Computed properties of Co3NiB2 (Cmmm)

The starting structure is that of Co2B (I4/mcm), with 1/4 of the Co replaced by Ni in one ordered arrangement.

How was it computed?
The geometry is from PBEsol (420 eV cutoff) under symmetry constraints. Single-point runs followed with r2SCAN. Values from the machine-learned potential SevenNet-0 follow a separate relaxation.

Computing times, on virtual CPUs of a shared Intel Xeon (Granite Rapids) server
Method | k-points | One run
PBEsol | 9×9×5 | 42 s on 12 CPUs
r2SCAN | 9×9×5 | 82 s on 6 CPUs
SevenNet-0 | n/a | under 1 s on 1 CPU
One run is the wall time to compute the 12-atom cell from scratch, at fixed geometry with those k-points, plus any analysis of its bands, orbitals and charges, which differs between methods.

The density of states is a broadened average over interpolated bands, and can be 20% or more from the value at the Fermi level itself. The spins were started parallel, and another order may lie lower. The k-mesh alone can make changes of about 3% in the density of states, so its trend here is hardly resolved.

Where are the atoms?
{"space_group": "Cmmm (No. 65)", "abc_angstrom": [4.169, 6.964, 6.947], "angles": [90, 90, 90], "sites": [["B", "8m", 0.25, 0.25, 0.2505], ["Co", "4j", 0, 0.1645, 0.5], ["Co", "4i", 0, 0.3318, 0], ["Co", "4k", 0, 0, 0.165], ["Ni", "4l", 0, 0.5, 0.332]]}

What does the calculation predict?
Property | PBEsol | SevenNet-0 | r2SCAN
Formation energy (eV/atom) | −0.306 | −0.279 | n/a
Density of states within 0.4 eV of E_F (states/eV per atom) | 0.98 | n/a | 0.67

What is known of its stability?
At 0 K, SevenNet-0 finds it unstable, with imaginary vibration at the zone centre (down to 232i cm⁻¹).